Relaxed structures: ScRu

Films of ScRu with (110) faces were cut to different thicknesses. Each has the bulk's composition, and bare surfaces. The in-plane lattice was held at the bulk's, and all atoms relaxed.

The (110) surface of ScRu (Pm-3m), 6.8 Å film, relaxed in PBE (Quantum ESPRESSO):
6
Lattice="3.2094 0 0 0 4.5388 0 0 0 17.5388" pbc="T T F"
Sc 1.605 0 6.521
Ru 0 2.269 6.589
Ru 0 0 8.769
Sc 1.605 2.269 8.769
Sc 1.605 0 11.017
Ru 0 2.269 10.95

The (110) surface of ScRu (Pm-3m), 11.3 Å film, relaxed in PBE (Quantum ESPRESSO):
10
Lattice="3.2094 0 0 0 4.5388 0 0 0 22.0777" pbc="T T F"
Sc 1.605 0 6.54
Ru 0 2.269 6.566
Ru 0 0 8.742
Sc 1.605 2.269 8.782
Sc 1.605 0 11.039
Ru 0 2.269 11.039
Ru 0 0 13.335
Sc 1.605 2.269 13.296
Sc 1.605 0 15.538
Ru 0 2.269 15.512
